Relaxed structures: CaAg2Ge2

In CaAg2Ge2, a fraction x of the Ge atoms was replaced by Sn. Every composition used one cell of 10 atoms with 4 of these sites, and the atoms and the lattice relaxed.

CaAg2Ge2 (Fmmm), relaxed in r2SCAN (VASP):
{"group": "Fmmm", "cell": {"a": 6.102, "b": 6.118, "c": 10.909}, "sites": [["Ag", "8f", 0.25, 0.25, 0.25], ["Ca", "4a", 0, 0, 0], ["Ge", "8i", 0, 0, 0.3901]]}

CaAg2Ge2 (Fmmm), relaxed in PBEsol (GPAW):
{"group": "Fmmm", "cell": {"a": 6.066, "b": 6.09, "c": 10.764}, "sites": [["Ag", "8f", 0.25, 0.25, 0.25], ["Ca", "4a", 0, 0, 0], ["Ge", "8i", 0, 0, 0.3879]]}

Ca2Ag4SnGe3 (Amm2), relaxed in PBEsol (GPAW):
{"group": "Amm2", "cell": {"a": 6.219, "b": 6.138, "c": 10.941}, "sites": [["Ag", "8f", 0.2367, 0.2424, 0.246], ["Ca", "2a", 0, 0, 0.0016], ["Ca", "2b", 0.5, 0, 0.5069], ["Ge", "2a", 0, 0, 0.3904], ["Ge", "2a", 0, 0, 0.6113], ["Ge", "2b", 0.5, 0, 0.1212], ["Sn", "2b", 0.5, 0, 0.8845]]}

CaAg2SnGe (Cmcm), relaxed in PBEsol (GPAW):
{"group": "Cmcm", "cell": {"a": 6.397, "b": 11.062, "c": 6.195}, "sites": [["Ag", "8e", 0.2269, 0, 0], ["Ca", "4c", 0, 0.2513, 0.75], ["Ge", "4c", 0, 0.136, 0.25], ["Sn", "4c", 0, 0.3705, 0.25]]}

Ca2Ag4Sn3Ge (Amm2), relaxed in PBEsol (GPAW):
{"group": "Amm2", "cell": {"a": 6.36, "b": 6.314, "c": 11.379}, "sites": [["Ag", "8f", 0.2654, 0.2373, 0.2452], ["Ca", "2a", 0, 0, 0.0077], ["Ca", "2b", 0.5, 0, 0.5061], ["Ge", "2b", 0.5, 0, 0.1127], ["Sn", "2a", 0, 0, 0.382], ["Sn", "2a", 0, 0, 0.625], ["Sn", "2b", 0.5, 0, 0.8858]]}

CaAg2Sn2 (Fmmm), relaxed in r2SCAN (VASP):
{"group": "Fmmm", "cell": {"a": 6.399, "b": 6.436, "c": 11.912}, "sites": [["Ag", "8f", 0.25, 0.25, 0.25], ["Ca", "4a", 0, 0, 0], ["Sn", "8i", 0, 0, 0.3839]]}

CaAg2Sn2 (Fmmm), relaxed in PBEsol (GPAW):
{"group": "Fmmm", "cell": {"a": 6.352, "b": 6.388, "c": 11.711}, "sites": [["Ag", "8f", 0.25, 0.25, 0.25], ["Ca", "4a", 0, 0, 0], ["Sn", "8i", 0, 0, 0.3826]]}
